Relaxed structures: Sc7AlN8

A uniaxial stress strained Sc7AlN8 along [010]. Positive strain is tensile. Indices refer to the conventional cell of the ordered crystal (C2/m). On the cubic axes of the simpler crystal in which Al and Sc aren't told apart, [010] is of the type <110>. The atoms and the rest of the lattice relaxed, so that the only stress is the imposed one.

Sc7AlN8 (C2/m), +0.5% uniaxial strain along [010], relaxed in PBEsol:
{"group": "C2/m", "cell": {"a": 13.643, "b": 3.143, "c": 10.355, "beta": 128.54}, "sites": [["Al", "2b", 0, 0.5, 0], ["N", "4i", 0.0584, 0, 0.1759], ["N", "4i", 0.0626, 0.5, 0.6889], ["N", "4i", 0.1833, 0.5, 0.0613], ["N", "4i", 0.1877, 0, 0.5614], ["Sc", "2c", 0, 0, 0.5], ["Sc", "4i", 0.1239, 0.5, 0.371], ["Sc", "4i", 0.1246, 0, 0.8771], ["Sc", "4i", 0.2475, 0, 0.2472]]}

Sc7AlN8 (C2/m), +1% uniaxial strain along [010], relaxed in PBEsol:
{"group": "C2/m", "cell": {"a": 13.625, "b": 3.158, "c": 10.348, "beta": 128.53}, "sites": [["Al", "2b", 0, 0.5, 0], ["N", "4i", 0.0585, 0, 0.1762], ["N", "4i", 0.0627, 0.5, 0.6889], ["N", "4i", 0.1831, 0.5, 0.0611], ["N", "4i", 0.1877, 0, 0.5615], ["Sc", "2c", 0, 0, 0.5], ["Sc", "4i", 0.1239, 0.5, 0.3711], ["Sc", "4i", 0.1246, 0, 0.8771], ["Sc", "4i", 0.2474, 0, 0.2472]]}

Sc7AlN8 (C2/m), +1.5% uniaxial strain along [010], relaxed in PBEsol:
{"group": "C2/m", "cell": {"a": 13.607, "b": 3.174, "c": 10.341, "beta": 128.53}, "sites": [["Al", "2b", 0, 0.5, 0], ["N", "4i", 0.0586, 0, 0.1765], ["N", "4i", 0.0628, 0.5, 0.689], ["N", "4i", 0.1829, 0.5, 0.061], ["N", "4i", 0.1878, 0, 0.5615], ["Sc", "2c", 0, 0, 0.5], ["Sc", "4i", 0.1239, 0.5, 0.3711], ["Sc", "4i", 0.1246, 0, 0.877], ["Sc", "4i", 0.2474, 0, 0.2472]]}

Sc7AlN8 (C2/m), +1.5% uniaxial strain along [010], other dimensions held, relaxed in PBEsol:
{"group": "C2/m", "cell": {"a": 13.661, "b": 3.174, "c": 10.363, "beta": 128.55}, "sites": [["Al", "2b", 0, 0.5, 0], ["N", "4i", 0.0586, 0, 0.1764], ["N", "4i", 0.0627, 0.5, 0.6889], ["N", "4i", 0.1831, 0.5, 0.0611], ["N", "4i", 0.1878, 0, 0.5615], ["Sc", "2c", 0, 0, 0.5], ["Sc", "4i", 0.1239, 0.5, 0.3712], ["Sc", "4i", 0.1245, 0, 0.877], ["Sc", "4i", 0.2474, 0, 0.2471]]}
